Relaxed structures: SrRh2SiGe

The crystal structure of SrRh2SiGe was changed from Cm to P4/nmm or I4mm. The composition was held, and the atoms and the lattice relaxed within each structure's symmetry.

SrRh2SiGe (Cm), relaxed in HSE06:
{"group": "Cm", "cell": {"a": 10.715, "b": 5.854, "c": 10.293, "beta": 121.36}, "sites": [["Ge", "2a", 0.2026, 0.5, 0.6657], ["Ge", "2a", 0.2957, 0, 0.334], ["Ge", "2a", 0.4656, 0.5, 0.6662], ["Rh", "4b", 0.0007, 0.2488, 0.4977], ["Rh", "4b", 0.1694, 0.25, 0.8366], ["Rh", "4b", 0.3345, 0.2512, 0.1656], ["Si", "2a", 0.0245, 0, 0.3338], ["Si", "2a", 0.1437, 0.5, 0], ["Si", "2a", 0.3589, 0, 0.0003], ["Sr", "2a", 0.0009, 0, 0.0016], ["Sr", "2a", 0.1641, 0.5, 0.329], ["Sr", "2a", 0.3347, 0, 0.6694]]}

SrRh2SiGe (Cm), relaxed in HISS:
{"group": "Cm", "cell": {"a": 10.659, "b": 5.842, "c": 10.262, "beta": 121.28}, "sites": [["Ge", "2a", 0.2023, 0.5, 0.6656], ["Ge", "2a", 0.2964, 0, 0.3342], ["Ge", "2a", 0.4659, 0.5, 0.6661], ["Rh", "4b", 0.0007, 0.2487, 0.4978], ["Rh", "4b", 0.1694, 0.25, 0.8365], ["Rh", "4b", 0.3345, 0.2512, 0.1657], ["Si", "2a", 0.0239, 0, 0.3341], ["Si", "2a", 0.1447, 0.5, 0.9999], ["Si", "2a", 0.3578, 0, 0.0002], ["Sr", "2a", 0.0009, 0, 0.0017], ["Sr", "2a", 0.1641, 0.5, 0.329], ["Sr", "2a", 0.3347, 0, 0.6694]]}

SrRh2SiGe (P4/nmm), relaxed in PBEsol:
{"group": "P4/nmm", "origin": 2, "cell": {"a": 4.211, "c": 9.994}, "sites": [["Ge", "2b", 0.25, 0.75, 0.5], ["Rh", "2a", 0.25, 0.75, 0], ["Rh", "2c", 0.25, 0.25, 0.3651], ["Si", "2c", 0.25, 0.25, 0.1194], ["Sr", "2c", 0.25, 0.25, 0.75]]}

SrRh2SiGe (P4/nmm), relaxed in HSE06:
{"group": "P4/nmm", "origin": 2, "cell": {"a": 4.241, "c": 9.942}, "sites": [["Ge", "2b", 0.25, 0.75, 0.5], ["Rh", "2a", 0.25, 0.75, 0], ["Rh", "2c", 0.25, 0.25, 0.3635], ["Si", "2c", 0.25, 0.25, 0.1173], ["Sr", "2c", 0.25, 0.25, 0.7484]]}

SrRh2SiGe (P4/nmm), relaxed in HISS:
{"group": "P4/nmm", "origin": 2, "cell": {"a": 4.238, "c": 9.845}, "sites": [["Ge", "2b", 0.25, 0.75, 0.5], ["Rh", "2a", 0.25, 0.75, 0], ["Rh", "2c", 0.25, 0.25, 0.3634], ["Si", "2c", 0.25, 0.25, 0.1167], ["Sr", "2c", 0.25, 0.25, 0.7482]]}

SrRh2SiGe (I4mm), relaxed in HSE06:
{"group": "I4mm", "cell": {"a": 4.14, "c": 10.694}, "sites": [["Ge", "2a", 0, 0, 0.6318], ["Rh", "4b", 0, 0.5, 0.2551], ["Si", "2a", 0, 0, 0.36], ["Sr", "2a", 0, 0, 0]]}

SrRh2SiGe (I4mm), relaxed in HISS:
{"group": "I4mm", "cell": {"a": 4.131, "c": 10.64}, "sites": [["Ge", "2a", 0, 0, 0.6325], ["Rh", "4b", 0, 0.5, 0.255], ["Si", "2a", 0, 0, 0.3593], ["Sr", "2a", 0, 0, 0.0001]]}
